Relaxed structures: Mg4Pd3In

In Mg4Pd3In, every Pd atom was replaced by Ni, Pt or Au. Each began in the structure of Mg4Pd3In, and the atoms and the lattice relaxed within its symmetry.

Mg4Ni3In (P4/mmm), relaxed in PBEsol (Quantum ESPRESSO):
{"group": "P4/mmm", "cell": {"a": 4.105, "c": 7.353}, "sites": [["In", "1d", 0.5, 0.5, 0.5], ["Mg", "4i", 0, 0.5, 0.2186], ["Ni", "1a", 0, 0, 0], ["Ni", "1b", 0, 0, 0.5], ["Ni", "1c", 0.5, 0.5, 0]]}

Mg4Pt3In (P4/mmm), relaxed in PBEsol (Quantum ESPRESSO):
{"group": "P4/mmm", "cell": {"a": 4.195, "c": 7.574}, "sites": [["In", "1d", 0.5, 0.5, 0.5], ["Mg", "4i", 0, 0.5, 0.2273], ["Pt", "1a", 0, 0, 0], ["Pt", "1b", 0, 0, 0.5], ["Pt", "1c", 0.5, 0.5, 0]]}

Mg4Au3In (P4/mmm), relaxed in PBEsol (Quantum ESPRESSO):
{"group": "P4/mmm", "cell": {"a": 4.575, "c": 6.985}, "sites": [["Au", "1a", 0, 0, 0], ["Au", "1b", 0, 0, 0.5], ["Au", "1c", 0.5, 0.5, 0], ["In", "1d", 0.5, 0.5, 0.5], ["Mg", "4i", 0, 0.5, 0.2326]]}

Mg4Ni3In (P4/mmm), held on the lattice of Mg4Pd3In, relaxed in r2SCAN (VASP):
{"group": "P4/mmm", "cell": {"a": 4.48, "c": 6.799}, "sites": [["In", "1d", 0.5, 0.5, 0.5], ["Mg", "4i", 0, 0.5, 0.22], ["Ni", "1a", 0, 0, 0], ["Ni", "1b", 0, 0, 0.5], ["Ni", "1c", 0.5, 0.5, 0]]}

Mg4Ni3In (P4/mmm), held on the lattice of Mg4Pd3In, relaxed in PBEsol (Quantum ESPRESSO):
{"group": "P4/mmm", "cell": {"a": 4.444, "c": 6.825}, "sites": [["In", "1d", 0.5, 0.5, 0.5], ["Mg", "4i", 0, 0.5, 0.2199], ["Ni", "1a", 0, 0, 0], ["Ni", "1b", 0, 0, 0.5], ["Ni", "1c", 0.5, 0.5, 0]]}
